Hexagonal TmNi2Ga2Al from first principles

The starting structure is that of DyNi2Ga3 (P6/mmm), with Dy replaced by Tm, and the Ga on one of its sites replaced by Al.

Method
VASP relaxed the atoms and the lattice in PBE, with PBE PAW potentials (Al, Ni_pv, Ga_d, Tm_3), a 520 eV cutoff, Gaussian smearing of 0.1 eV and 4×4×7 k-points along the computed cell's own vectors. The spins are collinear and spin–orbit coupling is left out, so no moment has an orbital part. An atom's moment is the part within a sphere round it, so the atoms' moments needn't add up to the cell's.

Computing times, on virtual CPUs of a shared server
Method | k-points | Work | Runs | Total CPU time
PBE (VASP) | 4×4×7 | 1 cell of 18 atoms, relaxed | 4 | 2.1 h
A total includes any relaxation, mostly from another method's geometry, and further runs for band edges, spin states, other properties or references, whose cells and meshes can differ.

The 4f electrons of Tm are frozen in the core, as in Tm³⁺, so no computed moment includes theirs. By Hund's rules the free ion has 7 μB, from spin and orbit together, and a crystal's field can lower that. The PBE formation energy is against the pure elements, each relaxed by the same method, and has no fitted corrections. In a test on known compounds, such values lay typically 0.05 eV per atom from measured enthalpies, and over 0.18 in one case of ten. It doesn't show whether the crystal is stable against other compounds.

Structure
The crystal is hexagonal (P6/mmm). Its 18-atom cell in fractional coordinates:
a, b, c = 8.939, 8.939, 4.054 Å; α, β, γ = 90°, 90°, 120°
Al 0.5 0 0.5
Al 0.5 0.5 0.5
Al 0 0.5 0.5
Ni 0.1836 0.3672 0.5
Ni 0.8164 0.1836 0.5
Ni 0.3672 0.1836 0.5
Ni 0.6328 0.8164 0.5
Ni 0.1836 0.8164 0.5
Ni 0.8164 0.6328 0.5
Ga 0.2954 0 0
Ga 0.2954 0.2954 0
Ga 0 0.7046 0
Ga 0 0.2954 0
Ga 0.7046 0.7046 0
Ga 0.7046 0 0
Tm 0.3333 0.6667 0
Tm 0.6667 0.3333 0
Tm 0 0 0.5

Spin moments in μB, without the 4f electrons of Tm, in the same order of atoms:
PBE: 0.00 0.00 0.00 0.00 0.00 0.00 0.00 0.00 0.00 0.00 0.00 0.00 0.00 0.00 0.00 0.00 0.00 0.00

Results
Net spin moment of the 18-atom cell, without the 4f electrons of Tm: PBE gives 0.00 μB
Formation energy: PBE gives −0.596 eV/atom
Volume: PBE gives 15.59 Å³ per atom

In PBE the state given has no atom with a moment of 0.1 μB or more, and no gap or one of under 0.1 eV. Its spins started with sizes of 1.5 μB on Ni. The crystal was first relaxed from a start with parallel spins, and two other patterns of signs were then tried at that geometry. Both ended with much the same moments as the first. An order that wasn't tried may lie lower. The relaxation kept the symmetry of the atoms and their starting spins. Any distortions of under 0.02 Å were then averaged out.